Relaxed structures: Zn2Si2As3P

In Zn2Si2As3P, every Si atom was replaced by Sn or Pb. Each began in the structure of Zn2Si2As3P, and the atoms and the lattice relaxed within its symmetry.

Zn2Si2As3P (C2), relaxed in r2SCAN (VASP):
{"group": "C2", "cell": {"a": 12.108, "b": 5.557, "c": 5.537, "beta": 116.85}, "sites": [["As", "2a", 0, 0.6098, 0], ["As", "4c", 0.2499, 0.1225, 0.2611], ["P", "2b", 0, 0.143, 0.5], ["Si", "4c", 0.1231, 0.3684, 0.3787], ["Zn", "4c", 0.1211, 0.8827, 0.8618]]}

Zn2Si2As3P (C2), relaxed in N12 (VASP):
{"group": "C2", "cell": {"a": 12.01, "b": 5.526, "c": 5.503, "beta": 116.94}, "sites": [["As", "2a", 0, 0.6084, 0], ["As", "4c", 0.2498, 0.1222, 0.2625], ["P", "2b", 0, 0.1457, 0.5], ["Si", "4c", 0.123, 0.3681, 0.3787], ["Zn", "4c", 0.1209, 0.8827, 0.8608]]}

Zn2Si2As3P (C2), relaxed in LC-ωPBE (VASP):
{"group": "C2", "cell": {"a": 11.976, "b": 5.492, "c": 5.474, "beta": 116.86}, "sites": [["As", "2a", 0, 0.6083, 0], ["As", "4c", 0.2499, 0.123, 0.2633], ["P", "2b", 0, 0.1438, 0.5], ["Si", "4c", 0.1231, 0.3689, 0.3786], ["Zn", "4c", 0.1217, 0.882, 0.8639]]}

Zn2Si2As3P (C2), relaxed in vdW-DF-cx (SIESTA):
{"group": "C2", "cell": {"a": 12.212, "b": 5.616, "c": 5.59, "beta": 116.83}, "sites": [["As", "2a", 0, 0.6115, 0], ["As", "4c", 0.2499, 0.1218, 0.2591], ["P", "2b", 0, 0.142, 0.5], ["Si", "4c", 0.1232, 0.3681, 0.3785], ["Zn", "4c", 0.1207, 0.8833, 0.8602]]}

Zn2Sn2As3P (C2), relaxed in PBEsol (GPAW):
{"group": "C2", "cell": {"a": 12.966, "b": 5.791, "c": 5.776, "beta": 116.39}, "sites": [["As", "2a", 0, 0.649, 0], ["As", "4c", 0.2499, 0.6225, 0.7789], ["P", "2b", 0, 0.1054, 0.5], ["Sn", "4c", 0.1244, 0.3688, 0.3777], ["Zn", "4c", 0.1204, 0.8816, 0.8595]]}

Zn2Sn2As3P (C2), relaxed in N12 (VASP):
{"group": "C2", "cell": {"a": 12.953, "b": 5.792, "c": 5.775, "beta": 116.41}, "sites": [["As", "2a", 0, 0.6461, 0], ["As", "4c", 0.25, 0.6223, 0.7764], ["P", "2b", 0, 0.1089, 0.5], ["Sn", "4c", 0.1244, 0.3685, 0.3778], ["Zn", "4c", 0.1202, 0.8817, 0.8588]]}

Zn2Sn2As3P (C2), relaxed in LC-ωPBE (VASP):
{"group": "C2", "cell": {"a": 12.788, "b": 5.721, "c": 5.71, "beta": 116.47}, "sites": [["As", "2a", 0, 0.6421, 0], ["As", "4c", 0.25, 0.6233, 0.7709], ["P", "2b", 0, 0.1111, 0.5], ["Sn", "4c", 0.124, 0.3691, 0.3779], ["Zn", "4c", 0.1212, 0.881, 0.8624]]}

Zn2Sn2As3P (C2), relaxed in vdW-DF-cx (SIESTA):
{"group": "C2", "cell": {"a": 13.167, "b": 5.874, "c": 5.848, "beta": 116.36}, "sites": [["As", "2a", 0, 0.6482, 0], ["As", "4c", 0.2499, 0.622, 0.7788], ["P", "2b", 0, 0.1071, 0.5], ["Sn", "4c", 0.1247, 0.3689, 0.3773], ["Zn", "4c", 0.1197, 0.8815, 0.8574]]}

Zn2Pb2As3P (C2), relaxed in PBEsol (GPAW):
{"group": "C2", "cell": {"a": 13.242, "b": 5.87, "c": 5.853, "beta": 116.18}, "sites": [["As", "2a", 0, 0.6616, 0], ["As", "4c", 0.2497, 0.622, 0.7927], ["P", "2b", 0, 0.0933, 0.5], ["Pb", "4c", 0.125, 0.369, 0.3771], ["Zn", "4c", 0.1198, 0.8816, 0.858]]}

Zn2Pb2As3P (C2), relaxed in N12 (VASP):
{"group": "C2", "cell": {"a": 13.261, "b": 5.884, "c": 5.864, "beta": 116.16}, "sites": [["As", "2a", 0, 0.6598, 0], ["As", "4c", 0.2497, 0.6217, 0.7916], ["P", "2b", 0, 0.0959, 0.5], ["Pb", "4c", 0.125, 0.3686, 0.3774], ["Zn", "4c", 0.1195, 0.8819, 0.857]]}

Zn2Pb2As3P (C2), relaxed in vdW-DF-cx (SIESTA):
{"group": "C2", "cell": {"a": 13.46, "b": 5.956, "c": 5.924, "beta": 116.09}, "sites": [["As", "2b", 0, 0.0885, 0.5], ["As", "4c", 0.2498, 0.1289, 0.206], ["P", "2a", 0, 0.6547, 0], ["Pb", "4c", 0.1255, 0.3808, 0.3744], ["Zn", "4c", 0.119, 0.8687, 0.8827]]}
